Relaxed structures: CsAuI4O12

The amount of N in CsAuI4O12 was varied, by putting it in place of one O atom (site 3 of 6) in cells of 54, 36 and 18 atoms. In each cell the atoms and the lattice relaxed.

CsAuI4O12 (C2), relaxed in HSE06:
{"group": "C2", "cell": {"a": 14.054, "b": 5.953, "c": 8.425, "beta": 107.77}, "sites": [["Au", "2b", 0, 0.8018, 0.5], ["Cs", "2a", 0, 0.0118, 0], ["I", "4c", 0.151, 0.5244, 0.3449], ["I", "4c", 0.1812, 0.5871, 0.8314], ["O", "4c", 0.0327, 0.442, 0.2098], ["O", "4c", 0.0977, 0.8223, 0.7237], ["O", "4c", 0.112, 0.8077, 0.4028], ["O", "4c", 0.1552, 0.38, 0.5328], ["O", "4c", 0.1993, 0.7072, 0.0331], ["O", "4c", 0.2074, 0.1799, 0.2068]]}

CsAuI4O12 (C2), relaxed in r2SCAN+D3(BJ):
{"group": "C2", "cell": {"a": 13.741, "b": 5.544, "c": 8.453, "beta": 108.75}, "sites": [["Au", "2b", 0, 0.8278, 0.5], ["Cs", "2a", 0, 0.9951, 0], ["I", "4c", 0.1558, 0.5255, 0.349], ["I", "4c", 0.1777, 0.5722, 0.8297], ["O", "4c", 0.0324, 0.4577, 0.2024], ["O", "4c", 0.0995, 0.8461, 0.7294], ["O", "4c", 0.1202, 0.8322, 0.4157], ["O", "4c", 0.1497, 0.3567, 0.5277], ["O", "4c", 0.2031, 0.6949, 0.0369], ["O", "4c", 0.2065, 0.1607, 0.2092]]}

N substituting for O (site 3 of 6) in CsAuI4O12 (C2), 2.78% N, spin-polarized, relaxed in HSE06:
54
Lattice="4.3548 -3.0162 8.1034 -2.7027 5.9604 7.9763 -7.0224 -8.9492 -0.0835" pbc="T T T"
I -2.998 -2.493 1.334
O -2.104 -1.101 2.216
I -5.85 -5.819 2.699
O 0.504 -1.199 3.263
O -3.448 -3.728 3.727
Au -1.33 -1.231 4.02
O -6.293 -6.665 4.208
O -3.154 -7.145 4.826
O -3.167 -1.182 4.769
I -3.818 -8.836 5.225
I -3.891 -2.86 5.223
O -7.624 -4.07 5.707
O -0.552 -1.113 5.826
O -2.566 2.598 6.25
O -2.505 -9.356 6.305
O -5.058 -4.885 6.313
O -2.599 -3.353 6.333
O 1.998 -1.99 6.421
I -6.724 -5.453 6.587
I 0.325 -2.511 6.713
O -5.315 -7.77 7.682
O -5.448 -1.738 7.687
O 1.654 -4.785 7.829
Cs -2.685 0.05 7.944
Cs -2.671 -11.897 8.036
Cs -2.672 -5.892 8.008
O -7.022 -4.74 8.2
O -0.005 -7.726 8.3
O 0.052 -1.775 8.322
I -5.718 -2.451 9.306
I 1.356 0.496 9.376
O -7.392 -1.918 9.601
O -0.311 1.078 9.592
O -2.803 -9.337 9.712
O -0.307 -4.948 9.721
O -2.705 -3.275 9.661
O -2.805 2.595 9.669
O -4.801 -7.057 10.194
O -4.853 -1.041 10.177
I -1.412 -2.816 10.802
I -1.504 3.075 10.775
N -2.268 -1.009 11.082
O -2.202 -7.148 11.249
O -6.079 -3.691 11.67
O 0.691 -0.785 11.828
Au -4.037 -7.202 12.001
Au -4.007 -1.167 11.962
O -1.908 -3.636 12.32
O -1.949 2.21 12.274
O 1.149 1.769 12.829
I 0.423 0.111 13.351
O -3.188 -1.062 13.757
O -0.695 -1.926 14.445
I -2.375 -2.481 14.671

N substituting for O (site 3 of 6) in CsAuI4O12 (C2), 2.78% N, spin-polarized, relaxed in PBEsol:
54
Lattice="4.2513 -2.8957 7.8551 -2.637 5.7636 7.7456 -6.8566 -8.6347 -0.0965" pbc="T T T"
Cs 0.001 -0.012 0.017
I -2.915 -2.48 1.262
O -2.037 -0.984 2.07
I -5.644 -5.628 2.639
O 0.582 -1.062 3.221
O -3.321 -3.64 3.524
Au -1.295 -1.092 3.891
O -6.194 -6.486 4.154
O -3.175 -1.025 4.549
O -3.166 -6.786 4.595
I -3.799 -8.524 5.023
I -3.87 -2.754 5.024
O -7.457 -3.84 5.595
O -0.546 -0.976 5.714
O -2.456 -8.982 6.135
O -4.885 -4.741 6.124
O -2.52 2.554 6.104
O -2.545 -3.182 6.161
O 2.013 -1.932 6.222
O -4.891 1.027 6.161
I -6.576 -5.326 6.403
I 0.318 -2.473 6.526
O -5.209 -7.518 7.316
O -5.347 -1.703 7.334
O 1.594 -4.63 7.463
Cs -2.627 -0.02 7.718
Cs -2.604 -5.731 7.754
O -6.819 -4.593 8.062
O 0.02 -7.485 8.163
O 0.103 -1.716 8.182
I -5.565 -2.429 9.003
I 1.344 0.425 9.072
O -7.264 -1.876 9.299
O -0.348 1.028 9.278
O -2.733 -8.964 9.377
O -0.349 -4.791 9.391
O -2.649 -3.11 9.352
O -2.731 2.533 9.368
O -4.673 -6.703 9.798
O -4.733 -0.907 9.797
I -1.316 -2.706 10.518
I -1.397 2.96 10.493
N -2.138 -0.871 10.804
O -2.064 -6.783 10.961
O -5.886 -3.597 11.236
O 0.717 -0.803 11.392
Au -3.942 -6.84 11.624
Au -3.905 -1.02 11.595
O -1.9 -3.566 12.035
O -1.947 2.095 12.006
O 1.035 1.826 12.373
I 0.335 0.12 12.924
O -3.148 -0.931 13.423
I -2.343 -2.454 14.252

N substituting for O (site 3 of 6) in CsAuI4O12 (C2), 2.78% N, spin-polarized, relaxed in r2SCAN:
54
Lattice="4.217 -2.848 8.0524 -2.7455 5.6949 8.02 -6.9636 -8.5451 -0.0305" pbc="T T T"
Cs -0.002 -0.007 0.023
I -2.947 -2.449 1.364
O -2.116 -0.96 2.196
I -5.775 -5.549 2.79
O 0.511 -1.022 3.343
O -3.408 -3.648 3.783
Au -1.367 -1.065 4.03
O -6.325 -6.474 4.234
O -3.263 -6.71 4.722
O -3.249 -1.017 4.707
I -3.913 -8.407 5.203
I -3.951 -2.711 5.222
O -7.604 -3.785 5.822
O -0.619 -0.948 5.866
O -5.062 -4.738 6.345
O -5.058 0.963 6.345
O -2.63 2.568 6.348
O -2.611 -8.838 6.355
O -2.668 -3.115 6.399
O 1.905 -1.941 6.406
I -6.751 -5.259 6.651
I 0.212 -2.428 6.71
O -5.397 -7.423 7.706
O -5.486 -1.708 7.704
O 1.52 -4.588 7.776
Cs -2.732 -5.695 8.016
Cs -2.745 -0.009 7.987
O -0.048 -7.406 8.307
O -6.991 -4.559 8.295
O -0.021 -1.711 8.35
I -5.716 -2.396 9.357
I 1.273 0.453 9.382
O -2.778 -3.057 9.647
O -0.418 0.995 9.618
O -2.847 -8.802 9.671
O -0.424 -4.791 9.706
O -7.411 -1.898 9.661
O -2.838 2.568 9.677
O -4.862 -6.612 10.198
O -4.905 -0.895 10.175
I -1.543 2.978 10.841
I -1.49 -2.691 10.851
N -2.318 -0.855 11.194
O -2.245 -6.696 11.357
O -6.129 -3.617 11.753
O 0.624 -0.781 11.84
Au -4.126 -6.739 12.036
Au -4.1 -1.008 11.995
O -2.073 -3.597 12.307
O -2.068 2.048 12.292
O 0.959 1.847 12.746
I 0.24 0.179 13.317
O -3.335 -0.915 13.834
I -2.536 -2.409 14.684

N substituting for O (site 3 of 6) in CsAuI4O12 (C2), 2.78% N, spin-polarized, relaxed in r2SCAN+D3(BJ):
54
Lattice="4.1514 -2.7786 8.0155 -2.7383 5.5594 8.0023 -6.8938 -8.3428 -0.0121" pbc="T T T"
I -2.908 -2.417 1.374
O -2.112 -0.896 2.185
I -5.714 -5.424 2.798
O 0.515 -0.951 3.34
O -3.356 -3.594 3.793
Au -1.364 -0.988 4.018
O -6.298 -6.355 4.225
O -3.269 -6.516 4.699
O -3.247 -0.955 4.686
I -3.904 -8.212 5.199
I -3.932 -2.651 5.216
O -7.527 -3.651 5.834
O -0.616 -0.878 5.855
O -5.015 -4.659 6.327
O -5.016 0.91 6.318
O -2.598 -8.609 6.36
O -2.644 -3.024 6.399
O 1.879 -1.922 6.369
O -2.61 2.528 6.353
I -6.71 -5.157 6.641
I 0.18 -2.389 6.678
O -5.375 -7.268 7.693
O 1.472 -4.5 7.739
O -5.459 -1.693 7.686
Cs -2.726 -5.583 7.998
Cs -2.742 -0.023 7.974
Cs -2.742 5.532 8.025
O -0.056 -7.252 8.285
O -6.926 -4.47 8.296
O -0.033 -1.688 8.33
I -5.672 -2.366 9.349
I 1.246 0.42 9.362
O -2.855 -8.576 9.634
O -2.795 -2.979 9.611
O -0.449 0.947 9.602
O -2.841 2.527 9.642
O -0.456 -4.712 9.686
O -7.372 -1.888 9.659
O -4.899 -0.833 10.147
O -4.85 -6.412 10.172
I -1.503 -2.638 10.819
I -1.543 2.913 10.811
N -2.316 -0.801 11.172
O -2.232 -6.5 11.342
O -6.082 -3.569 11.751
O 0.615 -0.787 11.811
Au -4.114 -6.528 12.011
Au -4.097 -0.939 11.967
O -2.109 -3.554 12.258
O -2.101 1.983 12.251
O 0.899 1.848 12.693
I 0.193 0.179 13.275
O -3.335 -0.854 13.806
I -2.563 -2.376 14.633

N substituting for O (site 3 of 6) in CsAuI4O12 (C2), 4.17% N, spin-polarized, relaxed in HSE06:
36
Lattice="-7.0331 -2.9769 -0.0968 -4.3665 3.0515 -8.1057 2.7079 -5.9776 -7.9583" pbc="T T T"
O -6.33 -4.801 -14.549
O -3.801 -3.972 -13.894
N -1.225 -3.947 -12.959
O -5.263 -6.659 -12.344
Au -2.976 -4.11 -12.102
O -7.963 -3.635 -11.877
O -4.836 -4.124 -11.295
I -5.541 -5.777 -10.811
O -9.265 -1.032 -10.357
O -2.173 -4.009 -10.298
O -4.181 -6.322 -9.804
O -6.711 -1.882 -9.762
O -4.24 -0.336 -9.774
O 0.332 -4.872 -9.609
I -8.382 -2.427 -9.476
I -1.347 -5.417 -9.382
O -7.05 -4.705 -8.352
O -7.038 1.263 -8.438
Cs -4.322 -8.867 -8.107
Cs -4.343 -2.868 -8.054
O -8.662 -1.701 -7.864
O -1.676 -4.693 -7.778
I -7.372 0.598 -6.815
I -0.313 -2.466 -6.654
O -4.451 -6.321 -6.378
O -1.978 -1.913 -6.363
O -4.379 -0.241 -6.429
O -6.458 -4.054 -5.856
I -3.15 -5.833 -5.276
I -3.087 0.218 -5.287
O -3.85 -4.145 -4.819
O -0.745 -3.731 -4.27
Au -5.68 -4.195 -4.056
O -3.594 -0.599 -3.771
O -0.48 -1.194 -3.197
I -1.18 -2.887 -2.757

N substituting for O (site 3 of 6) in CsAuI4O12 (C2), 4.17% N, spin-polarized, relaxed in PBEsol:
36
Lattice="-6.8718 -2.8682 -0.0934 -4.2516 2.9077 -7.8528 2.6484 -5.7633 -7.7403" pbc="T T T"
O -6.221 -4.698 -14.147
O -3.708 -3.77 -13.555
N -1.123 -3.743 -12.521
Au -2.898 -3.901 -11.752
O -7.818 -3.599 -11.433
O -4.804 -3.902 -11.041
I -5.489 -5.596 -10.521
O -9.042 -0.932 -9.978
O -2.157 -3.819 -9.916
O -4.099 -6.08 -9.485
O -6.482 -1.872 -9.471
O -4.132 -0.307 -9.454
O 0.373 -4.742 -9.331
I -8.177 -2.43 -9.17
I -1.325 -5.323 -9.085
O -6.892 1.15 -8.292
O -6.897 -4.576 -8.235
Cs -4.225 -2.848 -7.817
O -8.396 -1.679 -7.513
O -1.592 -4.58 -7.432
I -7.177 0.471 -6.623
I -0.279 -2.461 -6.49
O -4.338 -6.073 -6.221
O -1.967 -1.885 -6.209
O -4.275 -0.216 -6.245
O -6.282 -3.832 -5.769
I -3.005 -5.649 -5.094
I -2.947 0.187 -5.073
O -3.663 -3.905 -4.621
O -7.756 -0.748 -4.321
O -0.665 -3.644 -4.236
Au -5.539 -3.95 -3.948
O -3.542 -0.676 -3.563
O -0.545 -1.039 -3.187
I -1.215 -2.782 -2.724
Cs -0.004 -0.008 -0.034

N substituting for O (site 3 of 6) in CsAuI4O12 (C2), 4.17% N, spin-polarized, relaxed in r2SCAN:
36
Lattice="-6.9659 -2.8499 -0.0257 -4.2176 2.8602 -8.0551 2.7543 -5.7011 -8.0204" pbc="T T T"
O -6.117 -4.701 -14.51
O -3.619 -3.732 -13.92
N -1.036 -3.702 -12.888
Au -2.821 -3.857 -12.096
O -7.776 -3.624 -11.822
O -4.732 -3.853 -11.364
I -5.427 -5.509 -10.814
O -2.065 -3.77 -10.254
O -4.08 -5.975 -9.729
O 0.434 -4.749 -9.689
O -6.522 -1.912 -9.705
O -4.108 -0.287 -9.691
I -1.26 -5.258 -9.401
I -8.214 -2.416 -9.396
O -6.895 1.12 -8.383
O -6.908 -4.572 -8.326
Cs -4.206 -2.85 -8.024
O -1.515 -4.55 -7.761
O -8.446 -1.703 -7.754
I -0.197 -2.439 -6.665
I -7.178 0.47 -6.726
O -4.318 -5.975 -6.386
O -1.89 -1.933 -6.372
O -4.249 -0.199 -6.42
O -6.332 -3.804 -5.849
I -3.024 -5.567 -5.223
I -2.963 0.165 -5.213
O -3.709 -3.866 -4.707
O -7.799 -0.768 -4.276
O -0.658 -3.659 -4.248
Au -5.587 -3.917 -4.016
O -3.551 -0.744 -3.762
O -0.5 -1.033 -3.305
I -1.187 -2.735 -2.795
O -4.837 -3.801 -2.181
Cs -6.964 -2.848 -0.066

N substituting for O (site 3 of 6) in CsAuI4O12 (C2), 4.17% N, spin-polarized, relaxed in r2SCAN+D3(BJ) (doubtful: it relaxed to a cell whose proportions differ from the given one's by over 8%):
36
Lattice="-6.9012 -2.7888 -0.0115 -4.1533 2.7779 -8.0121 2.741 -5.5687 -8.0032" pbc="T T T"
O -6.034 -4.635 -14.438
O -3.566 -3.619 -13.871
N -0.985 -3.593 -12.829
Au -2.772 -3.734 -12.047
O -7.693 -3.583 -11.771
O -4.684 -3.735 -11.326
I -5.367 -5.392 -10.768
O -2.019 -3.655 -10.203
O -4.02 -5.831 -9.671
O 0.457 -4.677 -9.679
O -6.427 -1.908 -9.662
O -4.036 -0.275 -9.628
I -1.239 -5.171 -9.375
I -8.124 -2.397 -9.35
O -6.832 -4.5 -8.293
O -6.812 1.057 -8.34
Cs -4.147 -2.817 -7.988
O -1.466 -4.478 -7.723
O -8.339 -1.7 -7.698
I -7.077 0.419 -6.674
I -0.166 -2.413 -6.635
O -4.273 -5.825 -6.371
O -4.208 -0.197 -6.398
O -1.866 -1.93 -6.339
O -6.274 -3.682 -5.827
I -2.975 -5.44 -5.202
I -2.916 0.138 -5.187
O -3.648 -3.739 -4.675
O -0.621 -3.603 -4.22
O -7.684 -0.789 -4.233
Au -5.528 -3.78 -3.994
O -3.53 -0.783 -3.754
O -0.508 -0.968 -3.309
I -1.182 -2.67 -2.784
O -4.778 -3.67 -2.158
Cs 0.002 -0.019 -0.036

N substituting for O (site 3 of 6) in CsAuI4O12 (C2), 8.33% N, spin-polarized, relaxed in HSE06:
18
Lattice="0.0432 -6.0515 0.0522 -7.0823 3.0771 -0.1386 2.6902 0.0524 -7.9915" pbc="T T T"
O -1.699 1.351 -7.799
I -0.316 -2.433 -6.675
O -1.98 -1.853 -6.446
O -4.416 -0.213 -6.428
O 0.549 -1.036 -5.776
I -3.117 0.247 -5.294
N -3.955 2.063 -4.992
O -0.91 -3.748 -4.248
Au -5.701 1.883 -4.129
O -3.615 -0.564 -3.772
O -0.476 -1.222 -3.174
I -1.175 -2.882 -2.704
O -4.888 1.974 -2.328
O 0.192 -3.437 -1.714
O -2.381 1.106 -1.634
I -4.063 0.569 -1.409
O -2.66 -1.798 -0.294
Cs 0.051 -5.953 0.023

N substituting for O (site 3 of 6) in CsAuI4O12 (C2), 8.33% N, spin-polarized, relaxed in PBEsol:
18
Lattice="0.028 -5.7831 0.0172 -6.9114 2.9243 -0.0985 2.6508 0.0106 -7.7631" pbc="T T T"
O -1.562 1.214 -7.435
I -0.271 -2.444 -6.517
O -1.958 -1.849 -6.302
O -4.293 -0.216 -6.237
O 0.559 -0.928 -5.697
I -2.966 0.18 -5.065
N -3.768 2.022 -4.754
O -0.842 -3.673 -4.221
Au -5.548 1.859 -3.992
O -3.57 -0.672 -3.551
O -0.545 -1.064 -3.185
I -1.229 -2.764 -2.678
O -4.809 1.941 -2.154
O 0.159 -3.249 -1.64
O -2.27 1.008 -1.593
I -3.968 0.443 -1.322
O -2.621 -1.753 -0.414
Cs -6.875 -2.852 -0.09

N substituting for O (site 3 of 6) in CsAuI4O12 (C2), 8.33% N, spin-polarized, relaxed in r2SCAN:
18
Lattice="0.0042 -5.7374 0.0083 -6.9878 2.8724 -0.0265 2.7643 0.0092 -8.0304" pbc="T T T"
O -1.493 1.168 -7.741
I -0.194 -2.42 -6.688
O -1.887 -1.896 -6.455
O -4.262 -0.202 -6.407
O 0.609 -0.924 -5.847
I -2.978 0.153 -5.196
N -3.795 1.992 -4.831
O -0.813 -3.669 -4.24
Au -5.585 1.822 -4.051
O -3.573 -0.745 -3.742
O -0.512 -1.052 -3.298
I -1.203 -2.715 -2.758
O -4.832 1.913 -2.206
O 0.142 -3.179 -1.671
O -2.323 0.94 -1.65
I -4.015 0.436 -1.346
O -2.663 -1.757 -0.303
Cs -6.973 -2.861 -0.036

N substituting for O (site 3 of 6) in CsAuI4O12 (C2), 8.33% N, spin-polarized, relaxed in r2SCAN+D3(BJ) (doubtful: it relaxed to a cell whose proportions differ from the given one's by over 8%):
18
Lattice="-0.0008 -5.5961 0.0028 -6.9196 2.7952 -0.0057 2.7594 0.0032 -8.0107" pbc="T T T"
O -1.442 1.108 -7.703
I -0.164 -2.394 -6.658
O -1.863 -1.889 -6.42
O -4.217 -0.2 -6.385
O 0.606 -0.866 -5.841
I -2.929 0.133 -5.171
N -3.73 1.974 -4.793
O -0.769 -3.613 -4.215
Au -5.523 1.817 -4.023
O -3.549 -0.77 -3.729
O -0.52 -0.986 -3.303
I -1.197 -2.649 -2.749
O -4.771 1.902 -2.177
O -2.286 0.885 -1.652
O 0.148 -3.082 -1.649
I -3.982 0.397 -1.339
O -2.65 -1.737 -0.303
Cs -6.909 2.776 -0.021
